Relaxed structures: KTlS

In KTlS, every K atom was replaced by Li, Na or Ag. Each began in the structure of KTlS, and the atoms and the lattice relaxed within its symmetry.

KTlS (P3m1), relaxed in N12 (VASP):
{"group": "P3m1", "cell": {"a": 4.282, "c": 6.123}, "sites": [["K", "1b", "1/3", "2/3", 0.9963], ["S", "1a", 0, 0, 0.7091], ["Tl", "1c", "2/3", "1/3", 0.4733]]}

KTlS (P3m1), relaxed in LDA (our DFT code):
{"group": "P3m1", "cell": {"a": 4.109, "c": 5.95}, "sites": [["K", "1b", "1/3", "2/3", 0.0103], ["S", "1a", 0, 0, 0.7056], ["Tl", "1c", "2/3", "1/3", 0.4629]]}

LiTlS (P3m1), relaxed in r2SCAN (our DFT code):
{"group": "P3m1", "cell": {"a": 3.974, "c": 5.407}, "sites": [["Li", "1b", "1/3", "2/3", 0.9212], ["S", "1a", 0, 0, 0.7976], ["Tl", "1c", "2/3", "1/3", 0.4599]]}

LiTlS (P3m1), relaxed in PBEsol (Quantum ESPRESSO):
{"group": "P3m1", "cell": {"a": 3.943, "c": 5.079}, "sites": [["Li", "1b", "1/3", "2/3", 0.9333], ["S", "1a", 0, 0, 0.8], ["Tl", "1c", "2/3", "1/3", 0.4454]]}

LiTlS (P3m1), relaxed in N12 (VASP):
{"group": "P3m1", "cell": {"a": 3.959, "c": 5.243}, "sites": [["Li", "1b", "1/3", "2/3", 0.9194], ["S", "1a", 0, 0, 0.8053], ["Tl", "1c", "2/3", "1/3", 0.454]]}

NaTlS (P3m1), relaxed in r2SCAN (our DFT code):
{"group": "P3m1", "cell": {"a": 4.09, "c": 5.669}, "sites": [["Na", "1b", "1/3", "2/3", 0.9815], ["S", "1a", 0, 0, 0.7387], ["Tl", "1c", "2/3", "1/3", 0.4585]]}

NaTlS (P3m1), relaxed in N12 (VASP):
{"group": "P3m1", "cell": {"a": 4.11, "c": 5.653}, "sites": [["Na", "1b", "1/3", "2/3", 0.9739], ["S", "1a", 0, 0, 0.7419], ["Tl", "1c", "2/3", "1/3", 0.4629]]}

AgTlS (P-6m2), relaxed in N12 (VASP):
{"group": "P-6m2", "cell": {"a": 4.298, "c": 4.497}, "sites": [["Ag", "1b", 0, 0, 0.5], ["S", "1f", "2/3", "1/3", 0.5], ["Tl", "1c", "1/3", "2/3", 0]]}

AgTlS (P-6m2), relaxed in LDA (our DFT code):
{"group": "P-6m2", "cell": {"a": 4.212, "c": 4.318}, "sites": [["Ag", "1b", 0, 0, 0.5], ["S", "1f", "2/3", "1/3", 0.5], ["Tl", "1c", "1/3", "2/3", 0]]}

AgTlS (P3m1), held on the lattice of KTlS, relaxed in r2SCAN (our DFT code):
{"group": "P3m1", "cell": {"a": 4.254, "c": 6.133}, "sites": [["Ag", "1b", "1/3", "2/3", 0.8538], ["S", "1a", 0, 0, 0.818], ["Tl", "1c", "2/3", "1/3", 0.5069]]}

AgTlS (P3m1), held on the lattice of KTlS, relaxed in PBEsol (Quantum ESPRESSO):
{"group": "P3m1", "cell": {"a": 4.197, "c": 6.085}, "sites": [["Ag", "1b", "1/3", "2/3", 0.841], ["S", "1a", 0, 0, 0.8289], ["Tl", "1c", "2/3", "1/3", 0.5089]]}

AgTlS (P3m1), held on the lattice of KTlS, relaxed in N12 (VASP):
{"group": "P3m1", "cell": {"a": 4.282, "c": 6.124}, "sites": [["Ag", "1b", "1/3", "2/3", 0.8414], ["S", "1a", 0, 0, 0.8213], ["Tl", "1c", "2/3", "1/3", 0.5159]]}
